Crystal record: MnV2O6 (C2/c)

The starting structure is Materials Project mp-754274.

VASP relaxed the atoms and the lattice in PBE+U, with PBE PAW potentials (O, V_pv, Mn_pv), a 520 eV cutoff, Gaussian smearing of 0.05 eV, U = 3.25 eV on V d, U = 3.9 eV on Mn d and 4×4×4 k-points along the computed cell's own vectors. r2SCAN was run once at that geometry, with no U, from the same starting spins. The spins are collinear and spin–orbit coupling is left out, so no moment has an orbital part. An atom's moment is the part within a sphere round it, so the atoms' moments needn't add up to the cell's. In a test, such moments on V to Ni lay typically 0.2 to 0.4 μB from measured ordered moments. In a test, a search of spin orders like the one below ended with antiparallel spins for three in four known antiferromagnets, and with parallel ones for seven in eight ferromagnets.

Computing times, on virtual CPUs of a shared Intel Xeon server
Method | k-points | Work | Runs | Total CPU time
PBE+U (VASP) | 4×4×4 | 1 cell of 18 atoms, relaxed | 3 | 64 min
r2SCAN (VASP) | 4×4×4 | 1 cell of 18 atoms, fixed geometry | 1 | 69 min
A total includes any relaxation, mostly from another method's geometry, and further runs for band edges, spin states, other properties or references, whose cells and meshes can differ.

The PBE+U formation energy is against the pure elements, each relaxed by the same method but with no U on V or Mn. It includes the fitted corrections of Wang et al. (2021) that the Materials Project uses: −0.687 eV for each O, −1.700 eV for each V and −1.668 eV for each Mn. In a test on known compounds, such values lay typically 0.05 eV per atom from measured enthalpies, and over 0.18 in one case of ten. It doesn't show whether the crystal is stable against other compounds.

The crystal is monoclinic (C2/c). Its 18-atom cell in extended XYZ format, in Å:
18
Lattice="5.1678 -4.6777 0.0138 5.1678 4.6777 0.0138 -2.1322 0 5.566" pbc="T T T"
O 0.95 -0.694 0.774
O 3.053 -2.408 1.535
O -0.116 0.694 3.557
O 3.619 0.064 0.274
O 6.217 -2.408 1.276
O 2.553 -0.064 3.057
O 5.65 0.064 2.537
O 1.987 2.408 4.318
O 4.584 -0.064 5.32
O 8.32 -0.694 2.036
O 5.151 2.408 4.059
O 7.254 0.694 4.819
V 2.541 -0.814 1.419
V 1.475 0.814 4.202
V 6.728 -0.814 1.391
V 5.662 0.814 4.174
Mn 4.635 -3.83 1.405
Mn 3.569 3.83 4.188

Spin moments in μB, in the same order of atoms:
PBE+U: −0.02 −0.02 −0.02 −0.01 −0.02 −0.01 −0.01 −0.02 −0.01 −0.02 −0.02 −0.02 0.18 0.18 0.18 0.18 4.57 4.57
r2SCAN: −0.02 −0.01 −0.02 0.00 −0.01 0.00 0.00 −0.01 0.00 −0.02 −0.01 −0.02 0.21 0.21 0.21 0.21 4.44 4.44

Property | Method and value
Net spin moment of the 18-atom cell | PBE+U gives 10.00 μB, r2SCAN gives 10.00 μB
Formation energy | PBE+U gives −2.333 eV/atom
Volume | PBE+U gives 14.97 Å³ per atom

In PBE+U the state given has parallel spins, and a gap at the computed k-points. Its spins started with sizes of 3 μB on V and 5 μB on Mn. The crystal was first relaxed from a start with parallel spins, and one other pattern of signs was then tried at that geometry. The first state is the one given. The other had antiparallel spins that cancel, and lay 10 meV per atom of Mn above it. An order that wasn't tried may lie lower. The relaxation kept the symmetry of the atoms and their starting spins. Any distortions of under 0.02 Å were then averaged out.